Relaxed structures: NbMn2Te6

Biaxial strain was applied to NbMn2Te6 in the (010) plane. Positive strain is tensile. Indices refer to the conventional cell of the ordered crystal (C2/m). The atoms and the rest of the lattice relaxed, so that the only stress is the imposed one.

NbMn2Te6 (C2/m), spin-polarized, relaxed in rVV10:
{"group": "C2/m", "cell": {"a": 15.053, "b": 3.774, "c": 8.963, "beta": 109.64}, "sites": [["Mn", "4i", 0.1566, 0.5, 0.3064], ["Nb", "2a", 0, 0, 0], ["Te", "4i", 0.0291, 0.5, 0.7821], ["Te", "4i", 0.1547, 0, 0.5198], ["Te", "4i", 0.1993, 0, 0.1314]]}

NbMn2Te6 (C2/m), -1.6% biaxial strain in the (010) plane, spin-polarized, relaxed in rVV10:
{"group": "C2/m", "cell": {"a": 14.811, "b": 3.795, "c": 8.817, "beta": 109.64}, "sites": [["Mn", "4i", 0.1559, 0.5, 0.3031], ["Nb", "2a", 0, 0, 0], ["Te", "4i", 0.0312, 0.5, 0.781], ["Te", "4i", 0.1539, 0, 0.5186], ["Te", "4i", 0.2015, 0, 0.1309]]}

NbMn2Te6 (C2/m), -0.8% biaxial strain in the (010) plane, spin-polarized, relaxed in rVV10:
{"group": "C2/m", "cell": {"a": 14.931, "b": 3.785, "c": 8.889, "beta": 109.64}, "sites": [["Mn", "4i", 0.1563, 0.5, 0.3047], ["Nb", "2a", 0, 0, 0], ["Te", "4i", 0.0301, 0.5, 0.7815], ["Te", "4i", 0.1543, 0, 0.5192], ["Te", "4i", 0.2004, 0, 0.1311]]}

NbMn2Te6 (C2/m), +0.8% biaxial strain in the (010) plane, spin-polarized, relaxed in rVV10:
{"group": "C2/m", "cell": {"a": 15.172, "b": 3.764, "c": 9.032, "beta": 109.64}, "sites": [["Mn", "4i", 0.157, 0.5, 0.3081], ["Nb", "2a", 0, 0, 0], ["Te", "4i", 0.0281, 0.5, 0.7825], ["Te", "4i", 0.1551, 0, 0.5204], ["Te", "4i", 0.1982, 0, 0.1318]]}

NbMn2Te6 (C2/m), +1.6% biaxial strain in the (010) plane, spin-polarized, relaxed in rVV10:
{"group": "C2/m", "cell": {"a": 15.292, "b": 3.755, "c": 9.104, "beta": 109.64}, "sites": [["Mn", "4i", 0.1575, 0.5, 0.3098], ["Nb", "2a", 0, 0, 0], ["Te", "4i", 0.027, 0.5, 0.783], ["Te", "4i", 0.1554, 0, 0.521], ["Te", "4i", 0.197, 0, 0.1322]]}

NbMn2Te6 (C2/m), +1.6% biaxial strain in the (010) plane, other dimensions held, spin-polarized, relaxed in rVV10:
{"group": "C2/m", "cell": {"a": 15.292, "b": 3.774, "c": 9.104, "beta": 109.64}, "sites": [["Mn", "4i", 0.1577, 0.5, 0.3103], ["Nb", "2a", 0, 0, 0], ["Te", "4i", 0.0269, 0.5, 0.7835], ["Te", "4i", 0.1553, 0, 0.5207], ["Te", "4i", 0.197, 0, 0.1327]]}
